Crystal record: Pt2AgTe3 (P-3m1)

The starting structure is a calculated one from the Alexandria database (agm005826473).

We optimised the atoms and lattice with plane-wave r2SCAN in our DFT code, keeping the symmetry. We then ran OFR2 (VASP) on the result. For comparison we relaxed it with PBEsol (our DFT code) and the machine-learned potential MACE-MPA-0.

Computing times, on virtual CPUs of a shared AMD EPYC server
Method | k-points | One run
r2SCAN (our DFT code) | 5×5×7 | 90 s on 1 CPU
r2SCAN (VASP) | 5×5×7 | not given
PBEsol (our DFT code) | 5×5×7 | 63 s on 1 CPU
r2SCAN+SOC (our DFT code) | 5×5×7 | 54 s on 4 CPUs
OFR2 (VASP) | 5×5×7 | not given
MS-PBEl (VASP) | 5×5×7 | not given
HSE06 (our DFT code) | 5×5×7 | 48 s on 12 CPUs
MACE-MPA-0 | n/a | under 1 s on 1 CPU
One run is the wall time to compute the 12-atom cell from scratch, at fixed geometry with those k-points, plus any analysis of its bands, orbitals and charges, which differs between methods.

OFR2 is an orbital-free form of r2SCAN, made for metals, which takes the density's Laplacian in place of the kinetic energy density. The density of states is a broadened average over interpolated bands, and can be 20% or more from the value at the Fermi level itself.

Formation energy (eV/atom): r2SCAN gives −0.328, PBEsol gives −0.255, MACE-MPA-0 gives −0.316
Volume per atom (Å³): r2SCAN gives 24.55, PBEsol gives 23.24, MACE-MPA-0 gives 24.97
Bulk modulus (GPa): PBEsol gives 64, MACE-MPA-0 gives 51
Density of states within 0.4 eV of E_F (states/eV per atom): r2SCAN gives 0.30, PBEsol gives 0.37, OFR2 gives 0.34
Shear modulus (GPa): PBEsol gives 22, MACE-MPA-0 gives 14
Debye temperature from elasticity (K): PBEsol gives 169, MACE-MPA-0 gives 136
Highest phonon at Γ (cm⁻¹): PBEsol gives 199, MACE-MPA-0 gives 181

It has no band gap in r2SCAN.

At 0 K, PBEsol finds no imaginary vibration at the zone centre.

The crystal is trigonal (P-3m1). Its primitive cell in POSCAR format:
Pt2AgTe3
1.0
7.965 0 0
-3.9825 6.8979 0
0 0 5.3631
Ag Te Pt
2 6 4
Direct
0.3333 0.6667 0.3185
0.6667 0.3333 0.6815
0.174 0.826 0.7532
0.826 0.174 0.2468
0.174 0.3481 0.7532
0.826 0.6519 0.2468
0.6519 0.826 0.7532
0.3481 0.174 0.2468
0 0 0
0.5 0 0
0 0.5 0
0.5 0.5 0